Relaxed structures: VW2MoSi8

Biaxial strain was applied to VW2MoSi8 in the (010) plane. Positive strain is tensile. Indices refer to the conventional cell of the ordered crystal (P2/m). The atoms and the rest of the lattice relaxed, so that the only stress is the imposed one.

VW2MoSi8 (P2/m), relaxed in PBE (GPAW):
{"group": "P2/m", "cell": {"a": 4.542, "b": 4.536, "c": 7.865, "beta": 90.05}, "sites": [["Mo", "1e", 0.5, 0.5, 0], ["Si", "2m", 0.2434, 0, 0.4183], ["Si", "2m", 0.2497, 0, 0.0827], ["Si", "2n", 0.0004, 0.5, 0.8283], ["Si", "2n", 0.4986, 0.5, 0.3376], ["V", "1f", 0, 0.5, 0.5], ["W", "2m", 0.2518, 0, 0.75]]}

VW2MoSi8 (P2/m), -2% biaxial strain in the (010) plane, relaxed in r2SCAN (VASP):
{"group": "P2/m", "cell": {"a": 4.415, "b": 4.537, "c": 7.655, "beta": 90.08}, "sites": [["Mo", "1e", 0.5, 0.5, 0], ["Si", "2m", 0.2443, 0, 0.582], ["Si", "2m", 0.2491, 0, 0.9171], ["Si", "2n", 0.0003, 0.5, 0.8277], ["Si", "2n", 0.4989, 0.5, 0.6617], ["V", "1f", 0, 0.5, 0.5], ["W", "2m", 0.252, 0, 0.2503]]}

VW2MoSi8 (P2/m), -2% biaxial strain in the (010) plane, relaxed in PBE (GPAW):
{"group": "P2/m", "cell": {"a": 4.452, "b": 4.565, "c": 7.708, "beta": 90.05}, "sites": [["Mo", "1e", 0.5, 0.5, 0], ["Si", "2m", 0.2446, 0, 0.4179], ["Si", "2m", 0.249, 0, 0.083], ["Si", "2n", 0.0004, 0.5, 0.1717], ["Si", "2n", 0.4983, 0.5, 0.338], ["V", "1f", 0, 0.5, 0.5], ["W", "2m", 0.252, 0, 0.7498]]}

VW2MoSi8 (P2/m), -1% biaxial strain in the (010) plane, relaxed in r2SCAN (VASP):
{"group": "P2/m", "cell": {"a": 4.46, "b": 4.522, "c": 7.733, "beta": 90.08}, "sites": [["Mo", "1e", 0.5, 0.5, 0], ["Si", "2m", 0.2438, 0, 0.5818], ["Si", "2m", 0.2494, 0, 0.9172], ["Si", "2n", 0, 0.5, 0.1723], ["Si", "2n", 0.499, 0.5, 0.6619], ["V", "1f", 0, 0.5, 0.5], ["W", "2m", 0.2519, 0, 0.2502]]}

VW2MoSi8 (P2/m), -1% biaxial strain in the (010) plane, relaxed in PBE (GPAW):
{"group": "P2/m", "cell": {"a": 4.497, "b": 4.551, "c": 7.786, "beta": 90.05}, "sites": [["Mo", "1e", 0.5, 0.5, 0], ["Si", "2m", 0.244, 0, 0.4181], ["Si", "2m", 0.2494, 0, 0.0828], ["Si", "2n", 0, 0.5, 0.1717], ["Si", "2n", 0.4984, 0.5, 0.3378], ["V", "1f", 0, 0.5, 0.5], ["W", "2m", 0.2519, 0, 0.7499]]}

VW2MoSi8 (P2/m), +1% biaxial strain in the (010) plane, relaxed in r2SCAN (VASP):
{"group": "P2/m", "cell": {"a": 4.55, "b": 4.494, "c": 7.889, "beta": 90.08}, "sites": [["Mo", "1e", 0.5, 0.5, 0], ["Si", "2m", 0.2424, 0, 0.5814], ["Si", "2m", 0.2501, 0, 0.9176], ["Si", "2n", 0.001, 0.5, 0.1724], ["Si", "2n", 0.4994, 0.5, 0.6623], ["V", "1f", 0, 0.5, 0.5], ["W", "2m", 0.2517, 0, 0.2501]]}

VW2MoSi8 (P2/m), +1% biaxial strain in the (010) plane, relaxed in PBE (GPAW):
{"group": "P2/m", "cell": {"a": 4.588, "b": 4.522, "c": 7.944, "beta": 90.05}, "sites": [["Mo", "1e", 0.5, 0.5, 0], ["Si", "2m", 0.2427, 0, 0.4185], ["Si", "2m", 0.2502, 0, 0.0825], ["Si", "2n", 0.0009, 0.5, 0.8283], ["Si", "2n", 0.4989, 0.5, 0.3374], ["V", "1f", 0, 0.5, 0.5], ["W", "2m", 0.2517, 0, 0.7501]]}

VW2MoSi8 (P2/m), +2% biaxial strain in the (010) plane, relaxed in r2SCAN (VASP):
{"group": "P2/m", "cell": {"a": 4.595, "b": 4.481, "c": 7.967, "beta": 90.08}, "sites": [["Mo", "1e", 0.5, 0.5, 0], ["Si", "2m", 0.2416, 0, 0.5812], ["Si", "2m", 0.2506, 0, 0.9178], ["Si", "2n", 0.0015, 0.5, 0.1724], ["Si", "2n", 0.4997, 0.5, 0.6626], ["V", "1f", 0, 0.5, 0.5], ["W", "2m", 0.2516, 0, 0.25]]}

VW2MoSi8 (P2/m), +2% biaxial strain in the (010) plane, relaxed in PBE (GPAW):
{"group": "P2/m", "cell": {"a": 4.633, "b": 4.508, "c": 8.022, "beta": 90.05}, "sites": [["Mo", "1e", 0.5, 0.5, 0], ["Si", "2m", 0.242, 0, 0.4188], ["Si", "2m", 0.2507, 0, 0.0823], ["Si", "2n", 0.0014, 0.5, 0.8283], ["Si", "2n", 0.4991, 0.5, 0.3371], ["V", "1f", 0, 0.5, 0.5], ["W", "2m", 0.2516, 0, 0.7502]]}

VW2MoSi8 (P2/m), +2% biaxial strain in the (010) plane, other dimensions held, relaxed in r2SCAN (VASP):
{"group": "P2/m", "cell": {"a": 4.595, "b": 4.508, "c": 7.967, "beta": 90.08}, "sites": [["Mo", "1e", 0.5, 0.5, 0], ["Si", "2m", 0.2417, 0, 0.5812], ["Si", "2m", 0.2508, 0, 0.9179], ["Si", "2n", 0.0017, 0.5, 0.1725], ["Si", "2n", 0.5, 0.5, 0.3373], ["V", "1f", 0, 0.5, 0.5], ["W", "2m", 0.2516, 0, 0.25]]}

VW2MoSi8 (P2/m), +2% biaxial strain in the (010) plane, other dimensions held, relaxed in PBE (GPAW):
{"group": "P2/m", "cell": {"a": 4.633, "b": 4.536, "c": 8.022, "beta": 90.05}, "sites": [["Mo", "1e", 0.5, 0.5, 0], ["Si", "2m", 0.2421, 0, 0.4187], ["Si", "2m", 0.2508, 0, 0.0822], ["Si", "2n", 0.0016, 0.5, 0.8283], ["Si", "2n", 0.4994, 0.5, 0.337], ["V", "1f", 0, 0.5, 0.5], ["W", "2m", 0.2516, 0, 0.7502]]}
